Relaxed structures: ZrO2

In ZrO2, every Zr atom was replaced by Ti, Sn or Hf. Each began in the structure of ZrO2, and the atoms and the lattice relaxed within its symmetry.

ZrO2 (C2/m), relaxed in vdW-DF-cx (VASP):
{"group": "C2/m", "cell": {"a": 6.107, "b": 8.934, "c": 5.716, "beta": 121.33}, "sites": [["O", "4i", 0.1773, 0, 0.7701], ["O", "8j", 0.2045, 0.1701, 0.2858], ["Zr", "2a", 0, 0, 0], ["Zr", "4h", 0, 0.182, 0.5]]}

ZrO2 (C2/m), relaxed in r2SCAN+rVV10+SOC (our DFT code):
{"group": "C2/m", "cell": {"a": 6.113, "b": 8.931, "c": 5.725, "beta": 121.66}, "sites": [["O", "4i", 0.1759, 0, 0.7704], ["O", "8j", 0.2041, 0.1702, 0.2865], ["Zr", "2a", 0, 0, 0], ["Zr", "4h", 0, 0.1822, 0.5]]}

ZrO2 (C2/m), relaxed in OFR2 (VASP):
{"group": "C2/m", "cell": {"a": 6.119, "b": 8.916, "c": 5.716, "beta": 121.58}, "sites": [["O", "4i", 0.1758, 0, 0.7704], ["O", "8j", 0.204, 0.1705, 0.2861], ["Zr", "2a", 0, 0, 0], ["Zr", "4h", 0, 0.1823, 0.5]]}

ZrO2 (C2/m), relaxed in vdW-DF-C09 (SIESTA):
{"group": "C2/m", "cell": {"a": 6.095, "b": 8.944, "c": 5.712, "beta": 121.36}, "sites": [["O", "4i", 0.179, 0, 0.7709], ["O", "8j", 0.2044, 0.1701, 0.2855], ["Zr", "2a", 0, 0, 0], ["Zr", "4h", 0, 0.1817, 0.5]]}

TiO2 (C2/m), relaxed in vdW-DF-cx (VASP):
{"group": "C2/m", "cell": {"a": 5.532, "b": 8.318, "c": 5.209, "beta": 118.79}, "sites": [["O", "4i", 0.1907, 0, 0.7701], ["O", "8j", 0.2133, 0.1694, 0.2799], ["Ti", "2a", 0, 0, 0], ["Ti", "4h", 0, 0.1806, 0.5]]}

TiO2 (C2/m), relaxed in r2SCAN+rVV10+SOC (our DFT code):
{"group": "C2/m", "cell": {"a": 5.527, "b": 8.29, "c": 5.206, "beta": 119.11}, "sites": [["O", "4i", 0.1888, 0, 0.7704], ["O", "8j", 0.2125, 0.1696, 0.2807], ["Ti", "2a", 0, 0, 0], ["Ti", "4h", 0, 0.181, 0.5]]}

TiO2 (C2/m), relaxed in OFR2 (VASP):
{"group": "C2/m", "cell": {"a": 5.539, "b": 8.291, "c": 5.205, "beta": 119.03}, "sites": [["O", "4i", 0.1889, 0, 0.7705], ["O", "8j", 0.2125, 0.1697, 0.2803], ["Ti", "2a", 0, 0, 0], ["Ti", "4h", 0, 0.181, 0.5]]}

TiO2 (C2/m), relaxed in vdW-DF-C09 (SIESTA):
{"group": "C2/m", "cell": {"a": 5.509, "b": 8.314, "c": 5.2, "beta": 118.82}, "sites": [["O", "4i", 0.1923, 0, 0.7706], ["O", "8j", 0.2132, 0.1694, 0.2797], ["Ti", "2a", 0, 0, 0], ["Ti", "4h", 0, 0.1802, 0.5]]}

SnO2 (C2/m), relaxed in vdW-DF-cx (VASP):
{"group": "C2/m", "cell": {"a": 5.928, "b": 8.913, "c": 5.597, "beta": 120.23}, "sites": [["O", "4i", 0.1932, 0, 0.7769], ["O", "8j", 0.2051, 0.169, 0.286], ["Sn", "2a", 0, 0, 0], ["Sn", "4h", 0, 0.1797, 0.5]]}

SnO2 (C2/m), relaxed in r2SCAN+rVV10+SOC (our DFT code):
{"group": "C2/m", "cell": {"a": 5.889, "b": 8.838, "c": 5.563, "beta": 120.47}, "sites": [["O", "4i", 0.1907, 0, 0.7756], ["O", "8j", 0.2054, 0.1689, 0.2861], ["Sn", "2a", 0, 0, 0], ["Sn", "4h", 0, 0.1802, 0.5]]}

SnO2 (C2/m), relaxed in OFR2 (VASP):
{"group": "C2/m", "cell": {"a": 5.932, "b": 8.884, "c": 5.591, "beta": 120.5}, "sites": [["O", "4i", 0.1914, 0, 0.777], ["O", "8j", 0.2046, 0.1691, 0.2864], ["Sn", "2a", 0, 0, 0], ["Sn", "4h", 0, 0.1801, 0.5]]}

SnO2 (C2/m), relaxed in HSE06 (VASP):
{"group": "C2/m", "cell": {"a": 5.939, "b": 8.826, "c": 5.583, "beta": 120.59}, "sites": [["O", "4i", 0.1853, 0, 0.7742], ["O", "8j", 0.2044, 0.1692, 0.2873], ["Sn", "2a", 0, 0, 0], ["Sn", "4h", 0, 0.1811, 0.5]]}

SnO2 (C2/m), relaxed in vdW-DF-C09 (SIESTA):
{"group": "C2/m", "cell": {"a": 5.988, "b": 9.025, "c": 5.661, "beta": 120.42}, "sites": [["O", "4i", 0.196, 0, 0.7793], ["O", "8j", 0.2032, 0.1695, 0.2862], ["Sn", "2a", 0, 0, 0], ["Sn", "4h", 0, 0.1791, 0.5]]}

HfO2 (C2/m), relaxed in vdW-DF-cx (VASP):
{"group": "C2/m", "cell": {"a": 6.011, "b": 8.853, "c": 5.64, "beta": 120.98}, "sites": [["Hf", "2a", 0, 0, 0], ["Hf", "4h", 0, 0.1813, 0.5], ["O", "4i", 0.1801, 0, 0.7704], ["O", "8j", 0.2054, 0.1698, 0.2854]]}

HfO2 (C2/m), relaxed in r2SCAN+rVV10+SOC (our DFT code):
{"group": "C2/m", "cell": {"a": 6.029, "b": 8.862, "c": 5.659, "beta": 121.29}, "sites": [["Hf", "2a", 0, 0, 0], ["Hf", "4h", 0, 0.1816, 0.5], ["O", "4i", 0.1789, 0, 0.7708], ["O", "8j", 0.2051, 0.1699, 0.286]]}

HfO2 (C2/m), relaxed in OFR2 (VASP):
{"group": "C2/m", "cell": {"a": 6.01, "b": 8.823, "c": 5.63, "beta": 121.14}, "sites": [["Hf", "2a", 0, 0, 0], ["Hf", "4h", 0, 0.1815, 0.5], ["O", "4i", 0.1788, 0, 0.7706], ["O", "8j", 0.205, 0.17, 0.2855]]}

HfO2 (C2/m), relaxed in vdW-DF-C09 (SIESTA):
{"group": "C2/m", "cell": {"a": 6.02, "b": 8.873, "c": 5.651, "beta": 121.11}, "sites": [["Hf", "2a", 0, 0, 0], ["Hf", "4h", 0, 0.1812, 0.5], ["O", "4i", 0.1812, 0, 0.7714], ["O", "8j", 0.2051, 0.1699, 0.2852]]}

TiO2 (C2/m), held on the lattice of ZrO2, relaxed in r2SCAN (our DFT code):
{"group": "C2/m", "cell": {"a": 6.146, "b": 8.927, "c": 5.739, "beta": 121.59}, "sites": [["O", "4i", 0.1309, 0, 0.7612], ["O", "8j", 0.2172, 0.1781, 0.2935], ["Ti", "2a", 0, 0, 0], ["Ti", "4h", 0, 0.1893, 0.5]]}

TiO2 (C2/m), held on the lattice of ZrO2, relaxed in PBEsol (our DFT code):
{"group": "C2/m", "cell": {"a": 6.121, "b": 8.884, "c": 5.707, "beta": 121.36}, "sites": [["O", "4i", 0.1322, 0, 0.7601], ["O", "8j", 0.2157, 0.1777, 0.2932], ["Ti", "2a", 0, 0, 0], ["Ti", "4h", 0, 0.1884, 0.5]]}

TiO2 (C2/m), held on the lattice of ZrO2, relaxed in vdW-DF-cx (VASP):
{"group": "C2/m", "cell": {"a": 6.107, "b": 8.934, "c": 5.716, "beta": 121.33}, "sites": [["O", "4i", 0.1381, 0, 0.7617], ["O", "8j", 0.214, 0.1767, 0.2929], ["Ti", "2a", 0, 0, 0], ["Ti", "4h", 0, 0.1872, 0.5]]}

TiO2 (C2/m), held on the lattice of ZrO2, relaxed in r2SCAN+rVV10+SOC (our DFT code):
{"group": "C2/m", "cell": {"a": 6.113, "b": 8.931, "c": 5.725, "beta": 121.66}, "sites": [["O", "4i", 0.1341, 0, 0.762], ["O", "8j", 0.2158, 0.1776, 0.2932], ["Ti", "2a", 0, 0, 0], ["Ti", "4h", 0, 0.1883, 0.5]]}

TiO2 (C2/m), held on the lattice of ZrO2, relaxed in OFR2 (VASP):
{"group": "C2/m", "cell": {"a": 6.119, "b": 8.916, "c": 5.716, "beta": 121.57}, "sites": [["O", "4i", 0.1348, 0, 0.761], ["O", "8j", 0.2142, 0.1772, 0.293], ["Ti", "2a", 0, 0, 0], ["Ti", "4h", 0, 0.1877, 0.5]]}

TiO2 (C2/m), held on the lattice of ZrO2, relaxed in HSE06 (VASP):
{"group": "C2/m", "cell": {"a": 6.149, "b": 8.898, "c": 5.732, "beta": 121.68}, "sites": [["O", "4i", 0.1278, 0, 0.7612], ["O", "8j", 0.2184, 0.1786, 0.2941], ["Ti", "2a", 0, 0, 0], ["Ti", "4h", 0, 0.1903, 0.5]]}

TiO2 (C2/m), held on the lattice of ZrO2, relaxed in vdW-DF-C09 (SIESTA):
{"group": "C2/m", "cell": {"a": 6.096, "b": 8.943, "c": 5.712, "beta": 121.35}, "sites": [["O", "4i", 0.1391, 0, 0.7621], ["O", "8j", 0.213, 0.1765, 0.2929], ["Ti", "2a", 0, 0, 0], ["Ti", "4h", 0, 0.1871, 0.5]]}
